Relaxed structures: TaAl3

In TaAl3, every Al atom was replaced by Ga or Pd. Each began in the structure of TaAl3, and the atoms and the lattice relaxed within its symmetry.

TaAl3 (I4/mmm), relaxed in optB88-vdW (CP2K):
{"group": "I4/mmm", "cell": {"a": 3.856, "c": 8.577}, "sites": [["Al", "2b", 0, 0, 0.5], ["Al", "4d", 0, 0.5, 0.25], ["Ta", "2a", 0, 0, 0]]}

TaPd3 (I4/mmm), relaxed in optB88-vdW (CP2K):
{"group": "I4/mmm", "cell": {"a": 3.929, "c": 8.049}, "sites": [["Pd", "2b", 0, 0, 0.5], ["Pd", "4d", 0, 0.5, 0.25], ["Ta", "2a", 0, 0, 0]]}

TaGa3 (I4/mmm), held on the lattice of TaAl3, relaxed in PBEsol (VASP):
{"group": "I4/mmm", "cell": {"a": 3.83, "c": 8.505}, "sites": [["Ga", "2b", 0, 0, 0.5], ["Ga", "4d", 0, 0.5, 0.25], ["Ta", "2a", 0, 0, 0]]}

TaGa3 (I4/mmm), held on the lattice of TaAl3, relaxed in PBE (GPAW):
{"group": "I4/mmm", "cell": {"a": 3.862, "c": 8.573}, "sites": [["Ga", "2b", 0, 0, 0.5], ["Ga", "4d", 0, 0.5, 0.25], ["Ta", "2a", 0, 0, 0]]}
